Relaxed structures: SnSi4C5

In SnSi4C5, every Sn atom was replaced by Ge or Nb. Each began in the structure of SnSi4C5, and the atoms and the lattice relaxed within its symmetry.

NbSi4C5 (I-4m2), relaxed in PBE (Quantum ESPRESSO):
{"group": "I-4m2", "cell": {"a": 3.138, "c": 22.887}, "sites": [["C", "2a", 0, 0, 0], ["C", "4e", 0, 0, 0.19], ["C", "4e", 0, 0, 0.4053], ["Nb", "2c", 0, 0.5, 0.25], ["Si", "4f", 0, 0.5, 0.0472], ["Si", "4f", 0, 0.5, 0.6428]]}
